Relaxed structures: IrN2

In IrN2, one Ir atom in 12 was replaced by Be, Y or Lu. All runs used one cell of 36 atoms, in which the atoms and the lattice relaxed.

Be substituting for Ir in IrN2 (P21/c), 1 in 12, relaxed in r2SCAN:
36
Lattice="4.8405 4.8676 0.0045 1.5206 -4.8634 -4.6218 -3.3128 4.8647 -4.6297" pbc="T T T"
N -0.556 2.012 -8.446
Ir -1.016 0.001 -8.222
Ir 1.461 2.436 -7.99
N 3.494 2.896 -7.869
N 0.952 4.436 -7.687
N 3.62 0.421 -6.202
N -1.208 0.477 -6.183
N 1.004 6.824 -6.109
N 1.075 1.985 -6.014
Ir 3.074 2.444 -5.935
Ir 0.729 0.012 -5.654
Ir 0.75 4.879 -5.66
N 2.728 -0.475 -5.556
N 2.754 4.435 -5.565
Be -1.497 2.545 -5.533
N -2.075 4.303 -5.531
N 0.195 -2.011 -5.375
N 0.207 2.875 -5.372
N 2.825 2.003 -3.887
N 2.827 6.884 -3.927
N 0.316 0.473 -3.705
N 5.155 0.47 -3.699
N 0.317 5.345 -3.715
Ir 2.296 -0.019 -3.596
Ir 2.315 4.877 -3.616
N 1.874 -1.971 -3.313
Ir -0.037 2.435 -3.343
Ir 4.788 2.431 -3.34
N 1.953 2.897 -3.249
N -0.566 4.448 -3.059
N 4.267 4.44 -3.052
N 2.081 0.375 -1.555
N -0.447 1.955 -1.4
Ir 1.556 2.417 -1.283
Ir 4.077 4.841 -1.032
N 3.584 2.844 -0.773

Be substituting for Ir in IrN2 (P21/c), 1 in 12, relaxed in PBEsol:
36
Lattice="4.8216 4.8405 -0.0084 1.5293 -4.8387 -4.6007 -3.2923 4.8424 -4.5981" pbc="T T T"
N -0.527 2.003 -8.405
Ir -0.988 0.004 -8.176
Ir 1.476 2.426 -7.953
N 3.5 2.882 -7.841
N 0.968 4.412 -7.65
N 3.623 0.422 -6.175
N -1.189 0.483 -6.147
N 1.016 6.786 -6.078
N 1.085 1.975 -5.987
Ir 3.083 2.432 -5.907
Ir 0.741 0.012 -5.627
Ir 0.758 4.853 -5.634
N 2.733 -0.476 -5.532
Be -1.494 2.499 -5.547
N -2.058 4.284 -5.498
N 2.758 4.412 -5.542
N 0.211 -1.996 -5.345
N 0.22 2.863 -5.348
N 2.825 1.991 -3.872
N 2.823 6.842 -3.91
N 0.322 0.475 -3.686
N 5.148 0.471 -3.691
N 0.323 5.322 -3.697
Ir 2.299 -0.016 -3.577
Ir 2.314 4.851 -3.6
N 1.88 -1.956 -3.286
Ir -0.037 2.425 -3.334
Ir 4.779 2.419 -3.331
N 1.953 2.885 -3.235
N -0.559 4.424 -3.044
N 4.259 4.414 -3.047
N 2.076 0.376 -1.549
N -0.442 1.946 -1.392
Ir 1.554 2.404 -1.277
Ir 4.06 4.817 -1.037
N 3.562 2.831 -0.775

Y substituting for Ir in IrN2 (P21/c), 1 in 12, relaxed in r2SCAN:
36
Lattice="4.8799 4.9503 0.056 1.4815 -4.9437 -4.6721 -3.3891 4.9476 -4.7359" pbc="T T T"
N -0.63 2.075 -8.629
Ir -1.126 -0.004 -8.362
Ir 1.392 2.49 -8.074
N 3.418 2.931 -7.911
N 0.865 4.54 -7.777
N -1.258 0.188 -6.309
N 3.573 0.419 -6.253
N 0.924 6.985 -6.209
Y -1.577 2.345 -6.05
N 1.043 2.036 -6.037
Ir 3.016 2.434 -5.969
Ir 0.674 -0.011 -5.71
Ir 0.73 4.993 -5.72
N 2.678 -0.469 -5.599
N 2.695 4.361 -5.59
N -2.171 4.569 -5.643
N 0.121 -2.059 -5.465
N 0.367 3.008 -5.295
N 2.812 2.041 -3.89
N 0.271 0.489 -3.753
N 2.826 6.982 -3.779
N 5.144 0.497 -3.706
N 0.293 5.448 -3.749
Ir 2.274 0.016 -3.627
Ir 2.297 4.942 -3.614
N 1.788 -1.945 -3.476
Ir -0.064 2.492 -3.371
Ir 4.75 2.499 -3.388
N 1.938 2.952 -3.245
N -0.603 4.533 -3.107
N 4.257 4.532 -3.043
N 2.087 0.494 -1.555
N -0.465 1.996 -1.424
Ir 1.554 2.5 -1.299
Ir 4.077 4.963 -0.99
N 3.531 2.913 -0.717

Y substituting for Ir in IrN2 (P21/c), 1 in 12, relaxed in PBEsol:
36
Lattice="4.8611 4.9248 0.0466 1.4842 -4.9179 -4.6515 -3.3667 4.9216 -4.7058" pbc="T T T"
N -0.609 2.063 -8.587
Ir -1.104 -0.002 -8.316
Ir 1.4 2.479 -8.037
N 3.417 2.92 -7.879
N 0.876 4.516 -7.74
N -1.241 0.175 -6.276
N 3.573 0.418 -6.227
N 0.93 6.945 -6.181
N 1.046 2.024 -6.011
Y -1.555 2.32 -6.023
Ir 3.018 2.416 -5.942
Ir 0.679 -0.01 -5.684
Ir 0.735 4.968 -5.696
N 2.677 -0.469 -5.574
N 2.693 4.33 -5.565
N -2.149 4.54 -5.61
N 0.131 -2.047 -5.437
N 0.377 2.997 -5.268
N 2.809 2.029 -3.874
N 2.823 6.944 -3.763
N 0.277 0.491 -3.734
N 5.13 0.499 -3.698
N 0.297 5.426 -3.731
Ir 2.274 0.019 -3.609
Ir 2.297 4.918 -3.599
N 1.789 -1.929 -3.463
Ir -0.062 2.482 -3.359
Ir 4.739 2.488 -3.378
N 1.936 2.942 -3.232
N -0.597 4.509 -3.09
N 4.247 4.508 -3.034
N 2.083 0.494 -1.55
N -0.46 1.983 -1.418
Ir 1.552 2.487 -1.292
Ir 4.063 4.936 -0.995
N 3.519 2.902 -0.719

Lu substituting for Ir in IrN2 (P21/c), 1 in 12, relaxed in r2SCAN:
36
Lattice="4.8752 4.9378 0.0352 1.5081 -4.9394 -4.666 -3.3681 4.9371 -4.6974" pbc="T T T"
N -0.574 2.058 -8.578
Ir -1.076 -0.006 -8.328
Ir 1.436 2.474 -8.054
N 3.452 2.927 -7.892
N 0.909 4.52 -7.754
N -1.223 0.235 -6.282
N 3.602 0.414 -6.245
N 0.962 6.966 -6.173
N 1.077 2.018 -6.037
Ir 3.05 2.434 -5.961
Lu -1.64 2.351 -5.946
Ir 0.712 -0.014 -5.695
Ir 0.753 4.971 -5.704
N 2.708 -0.477 -5.59
N 2.725 4.37 -5.587
N -2.14 4.548 -5.612
N 0.162 -2.055 -5.446
N 0.341 2.974 -5.337
N 2.825 2.031 -3.895
N 2.827 6.962 -3.778
N 0.294 0.483 -3.741
N 5.166 0.489 -3.718
N 0.307 5.43 -3.738
Ir 2.296 0.007 -3.617
Ir 2.309 4.928 -3.611
N 1.838 -1.965 -3.408
Ir -0.055 2.479 -3.367
Ir 4.774 2.484 -3.394
N 1.95 2.941 -3.254
N -0.588 4.519 -3.093
N 4.273 4.514 -3.055
N 2.098 0.487 -1.561
N -0.453 1.994 -1.414
Ir 1.559 2.492 -1.301
Ir 4.08 4.95 -1.007
N 3.535 2.905 -0.733

Lu substituting for Ir in IrN2 (P21/c), 1 in 12, relaxed in PBEsol:
36
Lattice="4.8576 4.9126 0.0245 1.5141 -4.9156 -4.6469 -3.3456 4.9117 -4.6648" pbc="T T T"
N -0.548 2.046 -8.535
Ir -1.051 -0.006 -8.282
Ir 1.448 2.461 -8.018
N 3.456 2.915 -7.859
N 0.925 4.495 -7.718
N -1.204 0.221 -6.248
N 3.606 0.412 -6.22
N 0.97 6.929 -6.143
N 1.084 2.005 -6.011
Lu -1.625 2.326 -5.911
Ir 3.055 2.416 -5.933
Ir 0.722 -0.015 -5.67
Ir 0.761 4.946 -5.68
N 2.712 -0.479 -5.566
N 2.728 4.338 -5.563
N -2.117 4.522 -5.578
N 0.176 -2.044 -5.42
N 0.353 2.963 -5.313
N 2.823 2.018 -3.879
N 2.825 6.926 -3.757
N 0.302 0.484 -3.723
N 5.157 0.49 -3.713
N 0.314 5.407 -3.72
Ir 2.299 0.009 -3.6
Ir 2.311 4.904 -3.596
N 1.844 -1.951 -3.394
Ir -0.051 2.469 -3.355
Ir 4.766 2.473 -3.388
N 1.949 2.929 -3.242
N -0.58 4.495 -3.077
N 4.267 4.489 -3.049
N 2.095 0.488 -1.557
N -0.447 1.981 -1.407
Ir 1.558 2.479 -1.295
Ir 4.067 4.924 -1.014
N 3.522 2.895 -0.737
